Relaxed structures: MnF2

In MnF2, one Mn atom in 8 was replaced by Al or Co. All runs used one cell of 24 atoms, in which the atoms and the lattice relaxed.

MnF2 (Pbcn), spin-polarized, relaxed in r2SCAN:
{"group": "Pbcn", "cell": {"a": 4.94, "b": 5.8, "c": 5.341}, "sites": [["F", "8d", 0.2285, 0.393, 0.5795], ["Mn", "4c", 0, 0.3296, 0.25]]}

MnF2 (Pbcn), spin-polarized, relaxed in r2SCAN+rVV10:
{"group": "Pbcn", "cell": {"a": 4.938, "b": 5.748, "c": 5.31}, "sites": [["F", "8d", 0.2302, 0.3967, 0.5777], ["Mn", "4c", 0, 0.3262, 0.25]]}

Al substituting for Mn in MnF2 (Pbcn), 1 in 8, spin-polarized, relaxed in r2SCAN:
24
Lattice="-4.7986 0 5.326 4.9236 0 5.4414 -4.8611 5.7844 -0.0577" pbc="T T T"
Mn -2.415 1.881 1.317
Mn -4.884 4.817 1.327
F -1.289 3.539 2.187
F -0.965 0.738 2.525
F -3.497 2.301 3.083
F -3.801 5.296 3.208
F 1.161 2.088 3.29
Al 0.047 0.875 4.038
Mn -2.324 3.86 3.971
F -1.067 2.088 4.786
F -5.828 5.296 4.753
F -6.132 2.301 4.877
F -1.081 5.158 4.992
F 1.059 0.738 5.55
F -3.692 0.612 5.782
F -3.411 3.492 5.753
F 1.383 3.539 5.889
Mn -4.744 4.817 6.633
Mn -2.352 1.884 6.701
F -1.013 0.612 7.619
F -1.294 3.492 7.648
F -3.624 5.158 8.41
Mn 0.109 0.971 9.421
Mn -2.381 3.86 9.431

Al substituting for Mn in MnF2 (Pbcn), 1 in 8, spin-polarized, relaxed in PBEsol:
24
Lattice="-4.8825 0 5.2936 4.8853 0 5.2962 -4.8839 5.7874 -0.0013" pbc="T T T"
Mn -2.442 1.932 1.323
Mn -4.855 4.821 1.336
F -1.347 3.561 2.198
F -1.011 0.719 2.432
F -3.534 2.262 3.086
F 1.11 2.067 3.233
F -3.858 5.279 3.211
Al 0.001 0.851 3.971
Mn -2.386 3.819 4.01
F -1.108 2.067 4.709
F -5.908 5.279 4.729
F -6.232 2.262 4.854
F -1.131 5.165 4.916
F 1.013 0.719 5.51
F -3.77 0.643 5.737
F -3.578 3.533 5.733
F 1.349 3.561 5.744
Mn -2.44 1.947 6.618
Mn -4.911 4.821 6.603
F -1.11 0.643 7.499
F -1.302 3.533 7.503
F -3.749 5.165 8.32
Mn -2.494 3.819 9.226
Mn 0.002 0.98 9.266

Al substituting for Mn in MnF2 (Pbcn), 1 in 8, spin-polarized, relaxed in r2SCAN+rVV10:
24
Lattice="-4.742 0 5.3061 4.9055 0 5.4571 -4.8237 5.7489 -0.0755" pbc="T T T"
Mn -2.391 1.846 1.308
Mn -4.866 4.786 1.309
F -1.256 3.502 2.171
F -0.959 0.737 2.54
F -3.47 2.309 3.064
F -3.755 5.268 3.178
F 1.168 2.092 3.281
Mn -2.288 3.849 3.94
Al 0.061 0.878 4.036
F -5.77 5.268 4.744
F -1.045 2.092 4.792
F -6.055 2.309 4.858
F -1.061 5.131 4.981
F 1.082 0.737 5.532
F -3.354 3.449 5.724
F -3.635 0.594 5.76
F 1.378 3.502 5.901
Mn -4.659 4.786 6.612
Mn -2.31 1.858 6.689
F -0.985 0.594 7.618
F -1.265 3.449 7.654
F -3.559 5.131 8.397
Mn 0.143 0.972 9.418
Mn -2.331 3.849 9.439

Co substituting for Mn in MnF2 (Pbcn), 1 in 8, spin-polarized, relaxed in r2SCAN:
24
Lattice="-4.8478 0 5.3272 4.8931 0 5.3688 -4.8704 5.8083 -0.0208" pbc="T T T"
Mn -2.43 1.929 1.327
Mn -4.866 4.852 1.353
F -1.318 3.561 2.211
F -1.067 0.685 2.268
F -3.541 2.288 3.089
F -3.754 5.187 3.133
Co 0.017 0.904 4.011
Mn -2.38 3.861 3.998
F -5.953 5.187 4.848
F -1.256 2.224 4.883
F -6.166 2.288 4.891
F -1.1 5.183 4.947
F -3.717 0.62 5.747
F 1.101 0.685 5.754
F -3.505 3.528 5.761
F 1.352 3.561 5.811
Mn -4.841 4.852 6.627
Mn -2.407 1.918 6.675
F -1.096 0.62 7.602
F -1.309 3.528 7.588
F -3.713 5.183 8.402
F -3.558 2.224 8.467
Mn 0.04 0.969 9.359
Mn -2.434 3.861 9.351

Co substituting for Mn in MnF2 (Pbcn), 1 in 8, spin-polarized, relaxed in PBEsol:
24
Lattice="-4.8294 0 5.295 4.878 0 5.3396 -4.8537 5.7959 -0.0223" pbc="T T T"
Mn -2.421 1.934 1.318
Mn -4.849 4.855 1.352
F -1.067 0.699 2.244
F -1.314 3.571 2.189
F -3.523 2.268 3.078
F -3.735 5.157 3.125
Co 0.018 0.889 3.988
Mn -2.364 3.843 3.975
F -1.259 2.2 4.846
F -5.936 5.157 4.806
F -6.147 2.268 4.853
F -1.087 5.153 4.91
F -3.708 0.639 5.723
F 1.104 0.699 5.732
F -3.487 3.537 5.733
F 1.351 3.571 5.787
Mn -2.396 1.923 6.635
Mn -4.822 4.855 6.58
F -1.085 0.639 7.548
F -1.305 3.537 7.538
F -3.533 2.2 8.425
F -3.706 5.153 8.361
Mn 0.043 0.96 9.305
Mn -2.429 3.843 9.296

Co substituting for Mn in MnF2 (Pbcn), 1 in 8, spin-polarized, relaxed in r2SCAN+rVV10:
24
Lattice="-4.8297 0 5.3008 4.8787 0 5.3458 -4.8542 5.7716 -0.0225" pbc="T T T"
Mn -2.421 1.905 1.32
Mn -4.848 4.81 1.347
F -1.305 3.522 2.205
F -1.066 0.67 2.262
F -3.537 2.291 3.068
F -3.732 5.167 3.112
Co 0.018 0.907 3.992
Mn -2.368 3.848 3.979
F -5.94 5.167 4.828
F -1.241 2.225 4.866
F -6.135 2.291 4.872
F -1.106 5.168 4.934
F -3.692 0.598 5.71
F 1.103 0.67 5.723
F -3.497 3.491 5.727
F 1.342 3.522 5.78
Mn -2.396 1.894 6.643
Mn -4.823 4.81 6.593
F -1.101 0.598 7.576
F -1.295 3.491 7.558
F -3.552 2.225 8.42
F -3.687 5.168 8.352
Mn 0.043 0.974 9.316
Mn -2.425 3.848 9.307

Co substituting for Mn in MnF2 (Pbcn), 1 in 8, spin-polarized, relaxed in HSE06:
24
Lattice="-4.8872 0 5.3513 4.9294 0 5.3899 -4.9083 5.8619 -0.0193" pbc="T T T"
Mn -2.449 1.951 1.333
Mn -4.903 4.9 1.363
F -1.339 3.605 2.214
F -1.087 0.684 2.294
F -3.557 2.293 3.108
F -3.781 5.231 3.154
Co 0.016 0.909 4.028
Mn -2.397 3.892 4.017
F -1.274 2.241 4.901
F -6.228 2.293 4.909
F -6.004 5.231 4.864
F -1.09 5.215 4.961
F -3.771 0.648 5.791
F 1.118 0.684 5.762
F -3.524 3.574 5.789
F 1.371 3.605 5.842
Mn -2.428 1.946 6.704
Mn -4.882 4.9 6.654
F -1.084 0.648 7.616
F -1.331 3.574 7.618
F -3.765 5.215 8.446
F -3.581 2.241 8.506
Mn 0.037 0.972 9.399
Mn -2.459 3.892 9.39
